Tetragonal TiRh2Li from first principles

This crystal was modelled from TiRh2Zn (P4/mmm) by replacing Zn by Li.

Method
r2SCAN: meta-GGA DFT (our DFT code), gave the structure
HSE06: hybrid DFT (our DFT code), relaxed for itself

Computing times, on virtual CPUs of a shared AMD EPYC server
Method | k-points | One run
r2SCAN (our DFT code) | 12×12×6 | 27 s on 1 CPU
r2SCAN+rVV10 (VASP) | 12×12×6 | not given
MS-PBEl (VASP) | 12×12×6 | not given
HSE06 (our DFT code) | 10×10×5 | 42 s on 2 CPUs
HSEsol (our DFT code) | 10×10×5 | 36 s on 2 CPUs
PBEsol+DMFT (w2dynamics) | 20×20×10 | not given
One run is the wall time to compute the 4-atom cell from scratch, at fixed geometry with those k-points, plus any analysis of its bands, orbitals and charges, which differs between methods. DMFT's k-points and times are for primitive cells, which can have fewer atoms, and one run covers its bands and all the iterations of its loop.

The plasma energy is the unscreened one, from the bands' slopes on the Fermi surface, which was sampled on a fine grid of its own, and not on the k-mesh. It is not the plasmon's energy, which is shifted by transitions between bands. Among metals that have been measured, Drude fits to optical data mostly come within 10% of such values for simple and noble metals. They are up to about 40% lower for transition metals and their compounds, and lower still for strongly correlated ones. The mean over directions is a root mean square. The resistivity is only the part that phonons cause in a perfect, ordered crystal, by the Boltzmann equation with harmonic phonons and no thermal expansion. In tests, half of 74 compounds measured 1.1 to 2 times r2SCAN's value, or 1.2 to 2.1 times PBEsol's, in part from their defects. A quarter measured more, carbides often several times as much, and a few about a third less than was computed. The mean over directions is the inverse of the mean conductivity, and is near a polycrystal's value. HSE06 tends to make a metal's bands too wide and its moments too large, so a GGA is often nearer to measurement.

Properties
Property | r2SCAN | HSE06
Formation energy (eV/atom) | −0.667 | −0.804
Volume per atom (Å³) | 13.37 | 13.25
Resistivity from phonons at 300 K (mean over directions), in μΩ cm | 6.37 | n/a
Drude plasma energy (mean over directions), in eV | 5.65 | n/a

It has no band gap in r2SCAN, and the states at the Fermi level are mainly Rh d and Ti d. It has none in HSE06 or HSEsol either. Dynamical mean-field theory (PBEsol+DMFT in w2dynamics; U = 4.5 eV and J = 0.67 eV on Rh d; U = 3.7 eV and J = 0.57 eV on Ti d) describes the paramagnet at 600 K. Such results depend on U and J. The paramagnet is a Fermi liquid. It has a mass enhancement of 1.1 and no large unscreened d moment.

Stability
At 0 K, r2SCAN finds no imaginary vibration in a supercell of 128 atoms.

Structure
{"space_group": "P4/mmm (No. 123)", "abc_angstrom": [3.029, 3.029, 5.828], "angles": [90, 90, 90], "sites": [["Ti", "1a", 0, 0, 0], ["Li", "1b", 0, 0, 0.5], ["Rh", "2h", 0.5, 0.5, 0.254]]}